Relaxed structures: HgTeWO6

In HgTeWO6, one Te atom in 4 was replaced by V or Bi. All runs used one cell of 36 atoms, in which the atoms and the lattice relaxed.

V substituting for Te in HgTeWO6 (P-421m), 1 in 4, spin-polarized, relaxed in PBE (VASP):
36
Lattice="-5.3383 5.3383 -0.2541 -5.2438 -5.2438 0 5.519 -0.2752 10.353" pbc="T T T"
O -8.764 -1.061 0.803
O -6.806 0.898 0.803
O -3.486 -1.124 0.884
O -1.498 0.863 0.884
W -7.797 -0.069 1.876
W -2.516 -0.106 1.926
Te -5.167 2.545 2.37
Te -5.138 -2.728 2.506
O -6.632 -1.234 2.786
O -3.709 1.086 2.764
O -3.662 -4.204 2.935
O -1.371 -1.252 2.898
O -6.244 1.577 3.653
O -4.199 3.622 3.653
O -4.148 -1.643 3.768
O -0.979 1.526 3.768
Hg -2.485 -2.459 5.015
Hg -0.164 -0.137 5.015
Hg -5.258 -0.019 5.067
Hg -2.604 2.636 5.067
O -3.1 0.477 5.867
O 1.531 1.09 6.145
O -1.824 4.446 6.08
O -1.139 -1.484 6.654
V 2.421 0.2 7.29
O -4.195 -1.457 7.479
O -1.166 1.573 7.479
O -1.309 -3.918 7.59
O 1.295 -1.314 7.59
Te -2.774 0.152 7.731
W -0.086 -2.537 8.023
O -4.095 1.473 8.277
W 0.244 2.377 8.386
O 1.474 1.147 8.858
O -0.703 -1.92 9.507
O -0.411 3.033 9.843

Bi substituting for Te in HgTeWO6 (P-421m), 1 in 4, spin-polarized, relaxed in PBE (VASP):
36
Lattice="-5.2711 5.2711 0 -5.4737 -5.4737 0 5.3724 0.1013 9.5033" pbc="T T T"
O -9.051 -1.144 0.636
O -3.662 -1.027 0.594
O -7.067 0.84 0.636
O -1.71 0.925 0.594
W -8.059 -0.152 1.684
W -2.686 -0.051 1.686
Te -5.423 -2.787 2.281
Te -5.322 2.585 2.293
O -3.929 -4.281 2.637
O -6.917 -1.294 2.637
O -1.547 -1.189 2.628
O -3.825 1.088 2.628
O -4.371 -1.736 3.495
O -6.361 1.546 3.53
O -1.001 1.635 3.495
O -4.283 3.624 3.53
Hg -2.771 -2.808 4.831
Hg -5.443 -0.135 4.831
Hg 0.071 0.034 4.831
Hg -2.601 2.707 4.831
O -1.665 -1.072 5.961
O -3.708 0.971 5.961
O 1.439 1.298 6.103
O -1.337 4.074 6.103
O -1.21 -3.845 6.76
O 1.108 -1.527 6.76
O -4.169 -1.533 6.972
O -1.204 1.432 6.972
Te -2.686 -0.051 7.231
Bi 2.686 0.051 7.542
W -0.051 -2.686 7.65
W 0.051 2.686 7.686
O 0.941 -3.678 8.726
O -1.043 -1.694 8.726
O 1.016 1.721 8.8
O -0.915 3.651 8.8
